Relaxed structures: CdHg2S3

In CdHg2S3, one Cd atom in 4 was replaced by Li, Cu or In. All runs used one cell of 24 atoms, in which the atoms and the lattice relaxed.

Li substituting for Cd in CdHg2S3 (P3m1), 1 in 4, spin-polarized, relaxed in PBE (VASP):
{"group": "P3m1", "cell": {"a": 8.401, "c": 10.249}, "sites": [["Cd", "3d", 0.5031, 0.0062, 0.0064], ["Hg", "1b", "1/3", "2/3", 0.333], ["Hg", "1c", "2/3", "1/3", 0.669], ["Hg", "3d", 0.1619, 0.3238, 0.6702], ["Hg", "3d", 0.3345, 0.1673, 0.3215], ["Li", "1a", 0, 0, 0.0073], ["S", "1a", 0, 0, 0.7639], ["S", "1b", "1/3", "2/3", 0.0812], ["S", "1c", "2/3", "1/3", 0.4164], ["S", "3d", 0.0014, 0.5007, 0.7519], ["S", "3d", 0.1656, 0.3312, 0.4178], ["S", "3d", 0.3226, 0.1613, 0.0753]]}

Cu substituting for Cd in CdHg2S3 (P3m1), 1 in 4, spin-polarized, relaxed in PBE (VASP):
{"group": "P3m1", "cell": {"a": 8.37, "c": 10.226}, "sites": [["Cd", "3d", 0.5016, 0.0033, 0.0044], ["Cu", "1a", 0, 0, 0.0016], ["Hg", "1b", "1/3", "2/3", 0.3392], ["Hg", "1c", "2/3", "1/3", 0.6598], ["Hg", "3d", 0.1624, 0.3247, 0.6736], ["Hg", "3d", 0.3296, 0.1648, 0.3212], ["S", "1a", 0, 0, 0.7767], ["S", "1b", "1/3", "2/3", 0.0852], ["S", "1c", "2/3", "1/3", 0.4077], ["S", "3d", 0.1646, 0.3291, 0.4206], ["S", "3d", 0.3097, 0.1549, 0.0712], ["S", "3d", 0.5008, 0.0016, 0.7523]]}

In substituting for Cd in CdHg2S3 (P3m1), 1 in 4, relaxed in PBE (VASP):
{"group": "P3m1", "cell": {"a": 8.498, "c": 10.398}, "sites": [["Cd", "3d", 0.0036, 0.5018, 0.9978], ["Hg", "1b", "1/3", "2/3", 0.3329], ["Hg", "1c", "2/3", "1/3", 0.6599], ["Hg", "3d", 0.17, 0.34, 0.6686], ["Hg", "3d", 0.3294, 0.1647, 0.3391], ["In", "1a", 0, 0, 0.9975], ["S", "1a", 0, 0, 0.7549], ["S", "1b", "1/3", "2/3", 0.0807], ["S", "1c", "2/3", "1/3", 0.4106], ["S", "3d", 0.1673, 0.3346, 0.418], ["S", "3d", 0.3275, 0.1637, 0.0793], ["S", "3d", 0.5017, 0.0033, 0.7516]]}
